Relaxed structures: Ta2S5

In Ta2S5, every Ta atom was replaced by V or Nb. Each began in the structure of Ta2S5, and the atoms and the lattice relaxed within its symmetry.

Ta2S5 (C2/c), relaxed in r2SCAN+D3(BJ):
{"group": "C2/c", "cell": {"a": 15.058, "b": 6.135, "c": 6.594, "beta": 104.82}, "sites": [["S", "4e", 0, 0.0849, 0.25], ["S", "8f", 0.1007, 0.4107, 0.9637], ["S", "8f", 0.2012, 0.0894, 0.6485], ["Ta", "8f", 0.1419, 0.2782, 0.3284]]}

V2S5 (C2/c), spin-polarized, relaxed in PBEsol:
{"group": "C2/c", "cell": {"a": 14.933, "b": 5.759, "c": 5.807, "beta": 103.57}, "sites": [["S", "4e", 0, 0.1792, 0.25], ["S", "8f", 0.1184, 0.3611, 0.852], ["S", "8f", 0.1931, 0.1359, 0.6711], ["V", "8f", 0.1437, 0.2493, 0.257]]}

V2S5 (C2/c), spin-polarized, relaxed in r2SCAN+D3(BJ):
{"group": "C2/c", "cell": {"a": 15.098, "b": 5.834, "c": 5.872, "beta": 103.0}, "sites": [["S", "4e", 0, 0.1796, 0.25], ["S", "8f", 0.1171, 0.3554, 0.845], ["S", "8f", 0.1925, 0.1411, 0.6739], ["V", "8f", 0.1433, 0.2487, 0.2562]]}

Nb2S5 (C2/c), relaxed in PBEsol:
{"group": "C2/c", "cell": {"a": 14.8, "b": 6.169, "c": 6.431, "beta": 103.43}, "sites": [["Nb", "8f", 0.1438, 0.268, 0.3253], ["S", "4e", 0, 0.0767, 0.25], ["S", "8f", 0.1065, 0.4128, 0.9591], ["S", "8f", 0.1978, 0.1015, 0.6661]]}

Nb2S5 (C2/c), relaxed in r2SCAN+D3(BJ):
{"group": "C2/c", "cell": {"a": 15.041, "b": 6.186, "c": 6.674, "beta": 105.0}, "sites": [["Nb", "8f", 0.141, 0.2806, 0.3403], ["S", "4e", 0, 0.0811, 0.25], ["S", "8f", 0.1008, 0.4109, 0.9679], ["S", "8f", 0.202, 0.0929, 0.6515]]}

V2S5 (C2/c), held on the lattice of Ta2S5, relaxed in r2SCAN:
{"group": "C2/c", "cell": {"a": 15.17, "b": 6.234, "c": 6.718, "beta": 105.6}, "sites": [["S", "4e", 0, 0.1311, 0.25], ["S", "8f", 0.0878, 0.4846, 0.0421], ["S", "8f", 0.2153, 0.0504, 0.6041], ["V", "8f", 0.1415, 0.2851, 0.3707]]}

V2S5 (C2/c), held on the lattice of Ta2S5, relaxed in PBEsol:
{"group": "C2/c", "cell": {"a": 14.924, "b": 6.102, "c": 6.489, "beta": 104.03}, "sites": [["S", "4e", 0, 0.1257, 0.25], ["S", "8f", 0.0826, 0.4914, 0.038], ["S", "8f", 0.2156, 0.0399, 0.6109], ["V", "8f", 0.1431, 0.2724, 0.3565]]}

V2S5 (C2/c), held on the lattice of Ta2S5, relaxed in r2SCAN+D3(BJ):
{"group": "C2/c", "cell": {"a": 15.061, "b": 6.134, "c": 6.597, "beta": 104.84}, "sites": [["S", "4e", 0, 0.1211, 0.25], ["S", "8f", 0.0852, 0.4851, 0.0356], ["S", "8f", 0.2153, 0.0451, 0.608], ["V", "8f", 0.1417, 0.2773, 0.3632]]}
